Relaxed structures: MgGeO2

Hydrostatic pressure was applied to MgGeO2. The atoms and the lattice relaxed at each pressure.

MgGeO2 (P4mm), at 1.5 GPa, relaxed in rev-vdW-DF2 (VASP):
{"group": "P4mm", "cell": {"a": 3.814, "c": 11.223}, "sites": [["Ge", "1a", 0, 0, 0.0872], ["Ge", "1a", 0, 0, 0.722], ["Ge", "1b", 0.5, 0.5, 0.9153], ["Mg", "1a", 0, 0, 0.3786], ["Mg", "1b", 0.5, 0.5, 0.3105], ["Mg", "1b", 0.5, 0.5, 0.5959], ["O", "2c", 0, 0.5, 0.0047], ["O", "2c", 0, 0.5, 0.3511], ["O", "2c", 0, 0.5, 0.6395]]}

MgGeO2 (P4mm), at 3 GPa, relaxed in rev-vdW-DF2 (VASP):
{"group": "P4mm", "cell": {"a": 3.793, "c": 10.9}, "sites": [["Ge", "1a", 0, 0, 0.0908], ["Ge", "1a", 0, 0, 0.7234], ["Ge", "1b", 0.5, 0.5, 0.9135], ["Mg", "1a", 0, 0, 0.3832], ["Mg", "1b", 0.5, 0.5, 0.3058], ["Mg", "1b", 0.5, 0.5, 0.5904], ["O", "2c", 0, 0.5, 0.0062], ["O", "2c", 0, 0.5, 0.352], ["O", "2c", 0, 0.5, 0.6383]]}

MgGeO2 (P4mm), at 6 GPa, relaxed in rev-vdW-DF2 (VASP):
{"group": "P4mm", "cell": {"a": 3.758, "c": 10.457}, "sites": [["Ge", "1a", 0, 0, 0.0959], ["Ge", "1a", 0, 0, 0.726], ["Ge", "1b", 0.5, 0.5, 0.9105], ["Mg", "1a", 0, 0, 0.3899], ["Mg", "1b", 0.5, 0.5, 0.298], ["Mg", "1b", 0.5, 0.5, 0.5819], ["O", "2c", 0, 0.5, 0.0084], ["O", "2c", 0, 0.5, 0.3533], ["O", "2c", 0, 0.5, 0.6372]]}
